Relaxed structures: Na6Sn2S7

In Na6Sn2S7, one Sn atom in 4 was replaced by Al, Nb or In. All runs used one cell of 30 atoms, in which the atoms and the lattice relaxed.

Na6Sn2S7 (C2/c), relaxed in PBE (VASP):
{"group": "C2/c", "cell": {"a": 9.552, "b": 10.809, "c": 15.333, "beta": 105.03}, "sites": [["Na", "4b", 0, 0.5, 0], ["Na", "4e", 0, 0.4314, 0.25], ["Na", "8f", 0.0955, 0.1436, 0.5729], ["Na", "8f", 0.2324, 0.2711, 0.8637], ["S", "4e", 0, 0.0463, 0.75], ["S", "8f", 0.0412, 0.2704, 0.3965], ["S", "8f", 0.1238, 0.3643, 0.6813], ["S", "8f", 0.2046, 0.0619, 0.9832], ["Sn", "8f", 0.1594, 0.0888, 0.3627]]}

Al substituting for Sn in Na6Sn2S7 (C2/c), 1 in 4, spin-polarized, relaxed in PBE (VASP):
30
Lattice="1.1772 -5.4408 4.5386 1.1988 5.3618 4.4396 -15.3732 -0.0304 0.1799" pbc="T T T"
Sn -5.104 0.872 1.48
Sn -12.934 -0.978 1.556
S -6.88 -0.714 1.904
S -14.7 0.636 1.947
Na -1.501 2.438 2.518
Na -9.128 -2.46 2.616
S -3.951 1.375 3.533
Na -13.382 -3.94 3.632
S -11.757 -1.521 3.562
Na -5.597 3.768 3.594
S -0.591 -2.667 3.954
S -8.198 2.454 4.188
Na 1.151 0.016 4.494
S -2.511 4.853 4.474
Na -2.607 -0.835 4.597
Na -6.472 -0.016 4.596
Na -10.337 0.719 4.551
S -10.398 -4.925 4.694
S -12.493 2.405 4.904
S -4.754 -2.512 5.108
Na 0.297 3.789 5.312
Na -7.319 -3.857 5.621
S -8.986 -1.487 5.668
S -1.227 1.458 5.817
Na -11.632 -2.482 6.615
Na -3.81 2.418 6.652
S 1.511 -0.789 7.103
S -6.065 0.646 7.306
Al -0.09 0.696 7.6
Sn -7.805 -0.984 7.685

Nb substituting for Sn in Na6Sn2S7 (C2/c), 1 in 4, spin-polarized, relaxed in PBE (VASP):
30
Lattice="1.2349 -5.3399 4.5648 1.2628 5.3852 4.6108 -15.4943 -0.0381 0.0062" pbc="T T T"
Sn -13.003 -0.959 1.451
Sn -5.187 0.966 1.479
S -6.972 -0.661 1.864
S -14.763 0.645 1.888
Na -9.199 -2.407 2.489
Na -1.502 2.49 2.51
S -11.781 -1.429 3.453
S -4.029 1.543 3.539
Na -13.302 -3.846 3.648
Na -5.715 3.826 3.74
S -0.453 -2.553 4.133
S -8.247 2.481 4.272
S -10.49 -4.842 4.505
Na -2.642 -0.74 4.502
Na -14.228 -0.074 4.575
Na -6.494 0.01 4.583
Na -10.372 0.736 4.607
S -2.378 4.936 4.673
S -4.795 -2.416 4.909
S -12.539 2.431 5.022
Na -7.33 -3.785 5.436
Na 0.4 3.818 5.53
S -9.017 -1.485 5.707
S -1.16 1.333 5.798
Na -11.57 -2.472 6.731
Na -3.841 2.477 6.661
S 1.781 -0.607 7.292
S -6.084 0.701 7.308
Sn -7.828 -0.922 7.706
Nb 0.044 0.898 7.719

In substituting for Sn in Na6Sn2S7 (C2/c), 1 in 4, spin-polarized, relaxed in PBE (VASP):
30
Lattice="1.1824 -5.3924 4.5229 1.2164 5.4485 4.5776 -15.3596 -0.0499 0.1376" pbc="T T T"
Sn -12.903 -0.955 1.494
Sn -5.162 0.897 1.51
S -6.958 -0.675 1.933
S -14.655 0.662 1.896
Na -9.126 -2.466 2.568
Na -1.458 2.514 2.657
S -11.685 -1.419 3.497
S -4.026 1.457 3.548
Na -13.299 -3.831 3.635
Na -5.582 3.846 3.774
S -0.423 -2.414 4.247
S -8.179 2.5 4.317
S -10.421 -4.914 4.5
Na 1.139 0.021 4.544
Na -6.46 -0.006 4.616
Na -2.627 -0.754 4.66
Na -10.315 0.757 4.652
S -2.585 4.866 4.711
S -4.77 -2.522 4.928
S -12.494 2.474 5.079
Na -7.34 -3.852 5.479
Na 0.264 3.881 5.535
S -1.227 1.468 5.648
S -8.966 -1.506 5.703
Na -3.761 2.511 6.631
Na -11.545 -2.468 6.688
S 1.713 -0.686 7.267
S -6.035 0.673 7.319
Sn -7.783 -0.945 7.709
In -0.061 1.002 7.757
